Relaxed structures: Ca4SbNbS8

In Ca4SbNbS8, every Sb atom was replaced by P, As or Bi. Each began in the structure of Ca4SbNbS8, and the atoms and the lattice relaxed within its symmetry.

Ca4AsNbS8 (C2/m), held on the lattice of Ca4SbNbS8, relaxed in PBE:
{"group": "C2/m", "cell": {"a": 15.237, "b": 5.012, "c": 9.728, "beta": 110.33}, "sites": [["As", "2c", 0, 0, 0.5], ["Ca", "4i", 0.1434, 0.5, 0.3741], ["Ca", "4i", 0.1521, 0.5, 0.824], ["Nb", "2a", 0, 0, 0], ["S", "2b", 0, 0.5, 0], ["S", "2d", 0, 0.5, 0.5], ["S", "4i", 0.0616, 0, 0.2754], ["S", "4i", 0.1583, 0, 0.9989], ["S", "4i", 0.1797, 0, 0.6447]]}
